Relaxed structures: WHf3Se8

In WHf3Se8, one Se atom in 16 (site 2 of 4) was replaced by P, S or Br. All runs used one cell of 24 atoms, in which the atoms and the lattice relaxed.

WHf3Se8 (Pmm2), relaxed in r2SCAN+D3(BJ):
{"group": "Pmm2", "cell": {"a": 3.547, "b": 12.969, "c": 6.219}, "sites": [["Hf", "1a", 0, 0, 0.3347], ["Hf", "1b", 0, 0.5, 0.6715], ["Hf", "1c", 0.5, 0, 0.8347], ["Se", "2g", 0, 0.1299, 0.6666], ["Se", "2g", 0, 0.3761, 0.3175], ["Se", "2h", 0.5, 0.1298, 0.1669], ["Se", "2h", 0.5, 0.3724, 0.8454], ["W", "1d", 0.5, 0.5, 0.1662]]}

P substituting for Se (site 2 of 4) in WHf3Se8 (Pmm2), 1 in 16, relaxed in r2SCAN+D3(BJ):
24
Lattice="-7.1218 0 0 3.5609 -0.0078 6.2482 0 12.6648 -0.0158" pbc="T T T"
Se -5.341 4.689 0.92
Se -1.78 4.68 0.902
Se -5.341 7.971 0.923
Se -1.78 7.968 0.91
Hf -5.341 0.021 1.063
Hf -1.78 0.026 1.117
Hf -3.562 6.327 2.014
Hf 0.002 6.327 2.014
Se -3.566 1.706 2.122
Se 0.005 1.706 2.122
Se -3.574 10.996 2.094
Se 0.013 10.996 2.094
Hf -3.53 0.028 4.174
Hf -0.031 0.028 4.174
Se -3.567 4.721 4.225
Se 0.007 4.721 4.225
Se -3.567 7.925 4.226
Se 0.007 7.925 4.226
Se -1.78 1.703 5.239
W -1.78 6.325 5.163
W 1.78 6.317 5.158
Se -1.78 10.997 5.225
Se 1.78 11.047 5.227
P 1.78 1.405 5.261

P substituting for Se (site 2 of 4) in WHf3Se8 (Pmm2), 1 in 16, relaxed in PBE+D3(BJ):
24
Lattice="-7.0729 0 0 3.5365 -0.0094 6.2024 0 12.3918 -0.0194" pbc="T T T"
Se -5.305 4.532 0.904
Se -1.768 4.515 0.88
Se -5.305 7.845 0.907
Se -1.768 7.843 0.891
Hf -5.305 0.008 1.065
Hf -1.768 0.035 1.093
Hf -3.536 6.184 1.996
Hf 0 6.184 1.996
Se -3.546 1.72 2.11
Se 0.01 1.72 2.11
Se -3.543 10.711 2.088
Se 0.006 10.711 2.088
Hf -3.524 0.042 4.161
Hf -0.013 0.042 4.161
Se -3.543 4.556 4.184
Se 0.006 4.556 4.184
Se -3.543 7.8 4.186
Se 0.007 7.8 4.186
W -1.768 6.18 5.114
W 1.768 6.17 5.107
P 1.768 1.484 5.233
Se -1.768 1.717 5.217
Se -1.768 10.715 5.182
Se 1.768 10.734 5.192

S substituting for Se (site 2 of 4) in WHf3Se8 (Pmm2), 1 in 16, relaxed in r2SCAN+D3(BJ):
24
Lattice="-7.0756 0 0 3.5378 -0.005 6.2013 0 12.9594 -0.0101" pbc="T T T"
Se -1.769 4.807 0.949
Hf -1.769 0.046 1.011
Se -5.307 4.81 0.952
Se -5.307 8.136 0.955
Se -1.769 8.136 0.956
Hf -5.307 12.921 1.02
Hf -3.537 6.471 2.018
Hf -0.001 6.471 2.018
Se -3.548 1.702 2.066
Se 0.01 1.702 2.066
Se -3.523 11.291 2.067
Se -0.015 11.291 2.067
Hf -3.55 0.042 4.138
Hf 0.013 0.042 4.138
Se -3.54 4.862 4.222
Se 0.003 4.862 4.222
Se -3.537 8.076 4.223
Se -0.001 8.076 4.223
Se -1.769 11.29 5.144
S 1.769 1.552 5.169
Se -1.769 1.697 5.184
W -1.769 6.467 5.17
W 1.769 6.472 5.171
Se 1.769 11.271 5.157

S substituting for Se (site 2 of 4) in WHf3Se8 (Pmm2), 1 in 16, relaxed in PBE+D3(BJ):
24
Lattice="-7.0385 0 0 3.5193 -0.004 6.1703 0 12.5586 -0.0083" pbc="T T T"
Se -1.76 4.594 0.949
Hf -1.76 0.056 1.003
Se -5.279 4.599 0.951
Se -5.279 7.946 0.955
Se -1.76 7.948 0.954
Hf -5.279 12.492 1.012
Se -3.537 1.716 2.05
Se 0.017 1.716 2.05
Hf -3.517 6.272 2.021
Hf -0.002 6.272 2.021
Se -3.498 10.871 2.062
Se -0.021 10.871 2.062
Hf -3.534 0.054 4.113
Hf 0.014 0.054 4.113
Se -3.521 4.648 4.201
Se 0.002 4.648 4.201
Se -3.519 7.89 4.203
Se 0 7.89 4.203
S 1.76 1.573 5.141
W -1.76 6.268 5.145
W 1.76 6.271 5.146
Se -1.76 10.872 5.106
Se 1.76 10.864 5.131
Se -1.76 1.711 5.163

Br substituting for Se (site 2 of 4) in WHf3Se8 (Pmm2), 1 in 16, relaxed in r2SCAN+D3(BJ):
24
Lattice="-7.0784 0 0 3.5392 -0.0007 6.1969 0 13.0142 -0.0018" pbc="T T T"
Hf -5.309 0.003 1.025
Se -5.309 4.826 0.97
Se -1.77 4.828 0.974
Se -5.309 8.209 0.969
Se -1.77 8.205 0.967
Hf -1.77 12.958 1.081
Hf -3.541 6.518 1.961
Hf 0.002 6.518 1.961
Se -3.533 1.677 2.072
Se -0.006 1.677 2.072
Se -3.539 11.293 2.074
Se 0 11.293 2.074
Hf -3.494 12.97 4.097
Hf -0.045 12.97 4.097
Se -3.537 4.931 4.21
Se -0.002 4.931 4.21
Se -3.542 8.102 4.211
Se 0.003 8.102 4.211
Se -1.77 1.679 5.16
Br 1.77 1.766 5.164
W -1.77 6.52 5.225
W 1.77 6.513 5.223
Se -1.77 11.296 5.161
Se 1.77 11.393 5.168

Br substituting for Se (site 2 of 4) in WHf3Se8 (Pmm2), 1 in 16, relaxed in PBE+D3(BJ):
24
Lattice="-7.0335 0 0 3.5168 0 6.1626 0 12.746 -0.0003" pbc="T T T"
Hf -5.275 0.027 1.018
Se -5.275 4.692 0.962
Se -1.758 4.692 0.969
Se -5.275 8.088 0.96
Se -1.758 8.079 0.955
Hf -1.758 12.678 1.067
Hf -3.519 6.389 1.986
Hf 0.002 6.389 1.986
Se -3.504 1.698 2.064
Se -0.013 1.698 2.064
Se -3.522 11.005 2.058
Se 0.005 11.005 2.058
Hf -3.476 12.692 4.076
Hf -0.041 12.692 4.076
Se -3.511 4.776 4.191
Se -0.006 4.776 4.191
Se -3.522 7.997 4.194
Se 0.005 7.997 4.194
Se -1.758 1.699 5.124
Br 1.758 1.763 5.134
Se -1.758 11.009 5.138
Se 1.758 11.086 5.137
W -1.758 6.393 5.174
W 1.758 6.376 5.17
